Relaxed structures: SiC

In SiC, one Si atom in 35 (site 3 of 5) was replaced by Na or Nb. All runs used one cell of 70 atoms, in which the atoms and the lattice relaxed.

Na substituting for Si (site 3 of 5) in SiC (P3m1), 1 in 35, spin-polarized, relaxed in r2SCAN:
{"group": "P3", "cell": {"a": 8.183, "c": 12.648}, "sites": [["C", "1a", 0, 0, 0.1496], ["C", "1a", 0, 0, 0.5508], ["C", "1b", "1/3", "2/3", 0.3745], ["C", "1b", "1/3", "2/3", 0.75], ["C", "1c", "2/3", "1/3", 0.9507], ["C", "3d", 0.0473, 0.238, 0.3507], ["C", "3d", 0.0481, 0.2383, 0.75], ["C", "3d", 0.0956, 0.4766, 0.9496], ["C", "3d", 0.112, 0.7231, 0.1414], ["C", "3d", 0.1405, 0.7146, 0.5531], ["C", "3d", 0.2381, 0.1876, 0.948], ["C", "3d", 0.4289, 0.1423, 0.5511], ["C", "3d", 0.431, 0.1396, 0.15], ["C", "3d", 0.4757, 0.3801, 0.3507], ["C", "3d", 0.4767, 0.3808, 0.7507], ["Na", "1b", "1/3", "2/3", 0.1997], ["Si", "1a", 0, 0, 0.4006], ["Si", "1a", 0, 0, 0.9992], ["Si", "1b", "1/3", "2/3", 0.5998], ["Si", "1c", "2/3", "1/3", 0.8008], ["Si", "3d", 0.0439, 0.2354, 0.2004], ["Si", "3d", 0.0473, 0.2376, 0.6008], ["Si", "3d", 0.0954, 0.4764, 0.7996], ["Si", "3d", 0.1406, 0.7149, 0.4027], ["Si", "3d", 0.1409, 0.715, 0.9972], ["Si", "3d", 0.2382, 0.1895, 0.7991], ["Si", "3d", 0.4289, 0.1424, 0.4009], ["Si", "3d", 0.4289, 0.142, 0.9998], ["Si", "3d", 0.4755, 0.3764, 0.2005], ["Si", "3d", 0.4764, 0.3801, 0.6012]]}

Na substituting for Si (site 3 of 5) in SiC (P3m1), 1 in 35, spin-polarized, relaxed in PBEsol:
{"group": "P3", "cell": {"a": 8.184, "c": 12.646}, "sites": [["C", "1a", 0, 0, 0.1496], ["C", "1a", 0, 0, 0.5508], ["C", "1b", "1/3", "2/3", 0.3755], ["C", "1b", "1/3", "2/3", 0.7498], ["C", "1c", "2/3", "1/3", 0.9507], ["C", "3d", 0.0472, 0.2379, 0.3507], ["C", "3d", 0.0481, 0.2384, 0.75], ["C", "3d", 0.0955, 0.4766, 0.9496], ["C", "3d", 0.1119, 0.7232, 0.1414], ["C", "3d", 0.1404, 0.7146, 0.5532], ["C", "3d", 0.2381, 0.1874, 0.9479], ["C", "3d", 0.4289, 0.1423, 0.5511], ["C", "3d", 0.4311, 0.1395, 0.15], ["C", "3d", 0.4757, 0.38, 0.3507], ["C", "3d", 0.4767, 0.3808, 0.7507], ["Na", "1b", "1/3", "2/3", 0.2003], ["Si", "1a", 0, 0, 0.4006], ["Si", "1a", 0, 0, 0.9993], ["Si", "1b", "1/3", "2/3", 0.5994], ["Si", "1c", "2/3", "1/3", 0.8009], ["Si", "3d", 0.044, 0.2356, 0.2004], ["Si", "3d", 0.0471, 0.2374, 0.6007], ["Si", "3d", 0.0955, 0.4765, 0.7996], ["Si", "3d", 0.1404, 0.715, 0.4027], ["Si", "3d", 0.141, 0.715, 0.9973], ["Si", "3d", 0.2382, 0.1896, 0.799], ["Si", "3d", 0.4289, 0.142, 0.9999], ["Si", "3d", 0.429, 0.1424, 0.4008], ["Si", "3d", 0.4751, 0.3762, 0.2004], ["Si", "3d", 0.4764, 0.38, 0.6012]]}

Na substituting for Si (site 3 of 5) in SiC (P3m1), 1 in 35, spin-polarized, relaxed in r2SCAN+D3(BJ):
{"group": "P3", "cell": {"a": 8.157, "c": 12.607}, "sites": [["C", "1a", 0, 0, 0.1496], ["C", "1a", 0, 0, 0.5508], ["C", "1b", "1/3", "2/3", 0.3742], ["C", "1b", "1/3", "2/3", 0.75], ["C", "1c", "2/3", "1/3", 0.9507], ["C", "3d", 0.0472, 0.238, 0.3507], ["C", "3d", 0.0481, 0.2383, 0.75], ["C", "3d", 0.0956, 0.4766, 0.9496], ["C", "3d", 0.1122, 0.723, 0.1415], ["C", "3d", 0.1406, 0.7146, 0.5531], ["C", "3d", 0.2381, 0.1876, 0.948], ["C", "3d", 0.4289, 0.1424, 0.5511], ["C", "3d", 0.4309, 0.1397, 0.15], ["C", "3d", 0.4757, 0.3801, 0.3507], ["C", "3d", 0.4767, 0.3808, 0.7507], ["Na", "1b", "1/3", "2/3", 0.1996], ["Si", "1a", 0, 0, 0.4006], ["Si", "1a", 0, 0, 0.9993], ["Si", "1b", "1/3", "2/3", 0.5997], ["Si", "1c", "2/3", "1/3", 0.8008], ["Si", "3d", 0.0439, 0.2354, 0.2004], ["Si", "3d", 0.0473, 0.2376, 0.6008], ["Si", "3d", 0.0954, 0.4764, 0.7996], ["Si", "3d", 0.1406, 0.7149, 0.4026], ["Si", "3d", 0.141, 0.7149, 0.9972], ["Si", "3d", 0.2382, 0.1895, 0.7991], ["Si", "3d", 0.4289, 0.142, 0.9998], ["Si", "3d", 0.4289, 0.1424, 0.4009], ["Si", "3d", 0.4756, 0.3765, 0.2005], ["Si", "3d", 0.4764, 0.3801, 0.6012]]}

Na substituting for Si (site 3 of 5) in SiC (P3m1), 1 in 35, spin-polarized, relaxed in HSE06:
{"group": "P3", "cell": {"a": 8.171, "c": 12.624}, "sites": [["C", "1a", 0, 0, 0.1497], ["C", "1a", 0, 0, 0.5509], ["C", "1b", "1/3", "2/3", 0.3742], ["C", "1b", "1/3", "2/3", 0.7499], ["C", "1c", "2/3", "1/3", 0.9507], ["C", "3d", 0.0472, 0.238, 0.3508], ["C", "3d", 0.0481, 0.2384, 0.75], ["C", "3d", 0.0956, 0.4767, 0.9496], ["C", "3d", 0.1117, 0.7233, 0.1415], ["C", "3d", 0.1405, 0.7146, 0.553], ["C", "3d", 0.2381, 0.1875, 0.948], ["C", "3d", 0.4289, 0.1423, 0.5512], ["C", "3d", 0.4311, 0.1396, 0.1501], ["C", "3d", 0.4757, 0.38, 0.3508], ["C", "3d", 0.4767, 0.3808, 0.7508], ["Na", "1b", "1/3", "2/3", 0.1992], ["Si", "1a", 0, 0, 0.4007], ["Si", "1a", 0, 0, 0.9993], ["Si", "1b", "1/3", "2/3", 0.5996], ["Si", "1c", "2/3", "1/3", 0.8008], ["Si", "3d", 0.0433, 0.2348, 0.2005], ["Si", "3d", 0.0474, 0.2376, 0.6008], ["Si", "3d", 0.0954, 0.4764, 0.7995], ["Si", "3d", 0.1404, 0.7149, 0.4027], ["Si", "3d", 0.1407, 0.715, 0.9969], ["Si", "3d", 0.2381, 0.1894, 0.7991], ["Si", "3d", 0.4289, 0.142, 0.9999], ["Si", "3d", 0.4289, 0.1424, 0.4009], ["Si", "3d", 0.4757, 0.3761, 0.2006], ["Si", "3d", 0.4763, 0.3801, 0.6012]]}

Nb substituting for Si (site 3 of 5) in SiC (P3m1), 1 in 35, spin-polarized, relaxed in r2SCAN:
{"group": "P3", "cell": {"a": 8.178, "c": 12.641}, "sites": [["C", "1a", 0, 0, 0.1493], ["C", "1a", 0, 0, 0.5508], ["C", "1b", "1/3", "2/3", 0.3646], ["C", "1b", "1/3", "2/3", 0.7502], ["C", "1c", "2/3", "1/3", 0.9505], ["C", "3d", 0.0477, 0.2382, 0.3504], ["C", "3d", 0.0479, 0.2382, 0.7501], ["C", "3d", 0.0956, 0.4765, 0.9497], ["C", "3d", 0.1276, 0.7188, 0.1453], ["C", "3d", 0.1411, 0.7145, 0.5528], ["C", "3d", 0.2382, 0.1883, 0.9484], ["C", "3d", 0.4288, 0.1423, 0.5509], ["C", "3d", 0.4304, 0.1401, 0.1498], ["C", "3d", 0.4756, 0.3801, 0.3504], ["C", "3d", 0.4766, 0.3808, 0.7507], ["Nb", "1b", "1/3", "2/3", 0.2024], ["Si", "1a", 0, 0, 0.4006], ["Si", "1a", 0, 0, 0.9991], ["Si", "1b", "1/3", "2/3", 0.6004], ["Si", "1c", "2/3", "1/3", 0.8007], ["Si", "3d", 0.0448, 0.2347, 0.1996], ["Si", "3d", 0.0474, 0.2377, 0.6009], ["Si", "3d", 0.0952, 0.4762, 0.7998], ["Si", "3d", 0.1403, 0.7149, 0.9975], ["Si", "3d", 0.1405, 0.7148, 0.4033], ["Si", "3d", 0.2381, 0.1896, 0.7994], ["Si", "3d", 0.4288, 0.1424, 0.4006], ["Si", "3d", 0.4289, 0.1421, 0.9997], ["Si", "3d", 0.4754, 0.376, 0.1996], ["Si", "3d", 0.4764, 0.3802, 0.6012]]}

Nb substituting for Si (site 3 of 5) in SiC (P3m1), 1 in 35, spin-polarized, relaxed in PBEsol:
{"group": "P3", "cell": {"a": 8.176, "c": 12.634}, "sites": [["C", "1a", 0, 0, 0.1495], ["C", "1a", 0, 0, 0.5508], ["C", "1b", "1/3", "2/3", 0.3636], ["C", "1b", "1/3", "2/3", 0.7501], ["C", "1c", "2/3", "1/3", 0.9506], ["C", "3d", 0.0475, 0.238, 0.3504], ["C", "3d", 0.0479, 0.2382, 0.7502], ["C", "3d", 0.0954, 0.4764, 0.9497], ["C", "3d", 0.129, 0.7186, 0.1456], ["C", "3d", 0.1412, 0.7145, 0.5525], ["C", "3d", 0.2381, 0.1885, 0.9487], ["C", "3d", 0.4288, 0.1424, 0.5509], ["C", "3d", 0.4303, 0.1405, 0.1499], ["C", "3d", 0.4756, 0.38, 0.3504], ["C", "3d", 0.4765, 0.3807, 0.7507], ["Nb", "1b", "1/3", "2/3", 0.2025], ["Si", "1a", 0, 0, 0.4006], ["Si", "1a", 0, 0, 0.9992], ["Si", "1b", "1/3", "2/3", 0.6002], ["Si", "1c", "2/3", "1/3", 0.8008], ["Si", "3d", 0.0443, 0.2347, 0.1998], ["Si", "3d", 0.0473, 0.2376, 0.6009], ["Si", "3d", 0.0952, 0.4762, 0.7997], ["Si", "3d", 0.14, 0.715, 0.403], ["Si", "3d", 0.1408, 0.7148, 0.9974], ["Si", "3d", 0.2381, 0.1897, 0.7995], ["Si", "3d", 0.4289, 0.1423, 0.9997], ["Si", "3d", 0.4289, 0.1423, 0.4006], ["Si", "3d", 0.4758, 0.3766, 0.1997], ["Si", "3d", 0.4764, 0.3802, 0.6012]]}

Nb substituting for Si (site 3 of 5) in SiC (P3m1), 1 in 35, spin-polarized, relaxed in r2SCAN+D3(BJ):
{"group": "P3", "cell": {"a": 8.151, "c": 12.599}, "sites": [["C", "1a", 0, 0, 0.1493], ["C", "1a", 0, 0, 0.5508], ["C", "1b", "1/3", "2/3", 0.3648], ["C", "1b", "1/3", "2/3", 0.7502], ["C", "1c", "2/3", "1/3", 0.9506], ["C", "3d", 0.0477, 0.2381, 0.3504], ["C", "3d", 0.0479, 0.2382, 0.7501], ["C", "3d", 0.0956, 0.4765, 0.9497], ["C", "3d", 0.1275, 0.7189, 0.1452], ["C", "3d", 0.141, 0.7145, 0.5528], ["C", "3d", 0.2382, 0.1882, 0.9484], ["C", "3d", 0.4288, 0.1423, 0.5509], ["C", "3d", 0.4304, 0.1401, 0.1499], ["C", "3d", 0.4756, 0.3801, 0.3504], ["C", "3d", 0.4766, 0.3808, 0.7507], ["Nb", "1b", "1/3", "2/3", 0.2024], ["Si", "1a", 0, 0, 0.4006], ["Si", "1a", 0, 0, 0.9991], ["Si", "1b", "1/3", "2/3", 0.6003], ["Si", "1c", "2/3", "1/3", 0.8008], ["Si", "3d", 0.0447, 0.2347, 0.1996], ["Si", "3d", 0.0473, 0.2376, 0.6009], ["Si", "3d", 0.0952, 0.4762, 0.7998], ["Si", "3d", 0.1403, 0.7149, 0.9975], ["Si", "3d", 0.1404, 0.7149, 0.4033], ["Si", "3d", 0.2381, 0.1896, 0.7994], ["Si", "3d", 0.4289, 0.1424, 0.4006], ["Si", "3d", 0.4289, 0.1421, 0.9997], ["Si", "3d", 0.4754, 0.376, 0.1996], ["Si", "3d", 0.4764, 0.3802, 0.6012]]}
